Relaxed structures: NdPd2Ge2

In NdPd2Ge2, every Ge atom was replaced by Sn or Pb. Each began in the structure of NdPd2Ge2, and the atoms and the lattice relaxed within its symmetry.

NdPd2Ge2 (I4/mmm), spin-polarized, relaxed in PBEsol (VASP):
{"group": "I4/mmm", "cell": {"a": 4.234, "c": 10.283}, "sites": [["Ge", "4e", 0, 0, 0.3795], ["Nd", "2a", 0, 0, 0], ["Pd", "4d", 0, 0.5, 0.25]]}

NdPd2Ge2 (I4/mmm), spin-polarized, relaxed in r2SCAN (our DFT code):
{"group": "I4/mmm", "cell": {"a": 4.318, "c": 10.187}, "sites": [["Ge", "4e", 0, 0, 0.3778], ["Nd", "2a", 0, 0, 0], ["Pd", "4d", 0, 0.5, 0.25]]}

NdPd2Ge2 (I4/mmm), spin-polarized, relaxed in HSE06 (our DFT code):
{"group": "I4/mmm", "cell": {"a": 4.36, "c": 10.173}, "sites": [["Ge", "4e", 0, 0, 0.375], ["Nd", "2a", 0, 0, 0], ["Pd", "4d", 0, 0.5, 0.25]]}

NdPd2Sn2 (I4/mmm), spin-polarized, unstable to distortion according to a learned potential, relaxed in mBEEF (VASP):
{"group": "I4/mmm", "cell": {"a": 4.624, "c": 10.607}, "sites": [["Nd", "2a", 0, 0, 0], ["Pd", "4d", 0, 0.5, 0.25], ["Sn", "4e", 0, 0, 0.3667]]}

NdPd2Pb2 (I4/mmm), spin-polarized, not the ground state, unstable to distortion according to a learned potential, relaxed in PBEsol (VASP):
{"group": "I4/mmm", "cell": {"a": 4.72, "c": 10.834}, "sites": [["Nd", "2a", 0, 0, 0], ["Pb", "4e", 0, 0, 0.3658], ["Pd", "4d", 0, 0.5, 0.25]]}

NdPd2Pb2 (I4/mmm), spin-polarized, not the ground state, unstable to distortion according to a learned potential, relaxed in r2SCAN (our DFT code):
{"group": "I4/mmm", "cell": {"a": 4.799, "c": 10.854}, "sites": [["Nd", "2a", 0, 0, 0], ["Pb", "4e", 0, 0, 0.3636], ["Pd", "4d", 0, 0.5, 0.25]]}

NdPd2Pb2 (I4/mmm), spin-polarized, not the ground state, unstable to distortion according to a learned potential, relaxed in mBEEF (VASP):
{"group": "I4/mmm", "cell": {"a": 4.841, "c": 10.621}, "sites": [["Nd", "2a", 0, 0, 0], ["Pb", "4e", 0, 0, 0.3605], ["Pd", "4d", 0, 0.5, 0.25]]}

NdPd2Sn2 (I4/mmm), held on the lattice of NdPd2Ge2, spin-polarized, relaxed in PBEsol (VASP):
{"group": "I4/mmm", "cell": {"a": 4.234, "c": 10.283}, "sites": [["Nd", "2a", 0, 0, 0], ["Pd", "4d", 0, 0.5, 0.25], ["Sn", "4e", 0, 0, 0.3773]]}

NdPd2Sn2 (I4/mmm), held on the lattice of NdPd2Ge2, spin-polarized, relaxed in mBEEF (VASP):
{"group": "I4/mmm", "cell": {"a": 4.314, "c": 10.122}, "sites": [["Nd", "2a", 0, 0, 0], ["Pd", "4d", 0, 0.5, 0.25], ["Sn", "4e", 0, 0, 0.3734]]}
